Relaxed structures: CoNi3Si8

Shear strain was applied to CoNi3Si8 between [100] and [001]. The strain is the decrease of the right angle between them, in hundredths of a radian. Indices refer to the conventional cell of the ordered crystal (Cmmm). On the cubic axes of the simpler crystal in which Co and Ni aren't told apart, [001] is of the type <110> and [100] is of the type <110>. Only the atoms relaxed in the strained cells.

CoNi3Si8 (Cmmm), +2.25% shear strain between [100] and [001], relaxed in PBEsol:
{"group": "C2/m", "cell": {"a": 7.577, "b": 10.671, "c": 3.795, "beta": 91.29}, "sites": [["Co", "2c", 0, 0, 0.5], ["Ni", "2d", 0, 0.5, 0.5], ["Ni", "4e", 0.25, 0.25, 0], ["Si", "4g", 0, 0.1219, 0], ["Si", "4g", 0, 0.3741, 0], ["Si", "8j", 0.2459, 0.1243, 0.5004]]}

CoNi3Si8 (Cmmm), +4.5% shear strain between [100] and [001], relaxed in PBEsol:
{"group": "C2/m", "cell": {"a": 7.579, "b": 10.671, "c": 3.796, "beta": 92.58}, "sites": [["Co", "2c", 0, 0, 0.5], ["Ni", "2d", 0, 0.5, 0.5], ["Ni", "4e", 0.25, 0.25, 0], ["Si", "4g", 0, 0.1219, 0], ["Si", "4g", 0, 0.3741, 0], ["Si", "8j", 0.246, 0.1243, 0.5009]]}

CoNi3Si8 (Cmmm), +6.75% shear strain between [100] and [001], relaxed in PBEsol:
{"group": "C2/m", "cell": {"a": 7.581, "b": 10.671, "c": 3.797, "beta": 93.87}, "sites": [["Co", "2c", 0, 0, 0.5], ["Ni", "2d", 0, 0.5, 0.5], ["Ni", "4e", 0.25, 0.25, 0], ["Si", "4g", 0, 0.1219, 0], ["Si", "4g", 0, 0.3741, 0], ["Si", "8j", 0.2461, 0.1243, 0.5014]]}
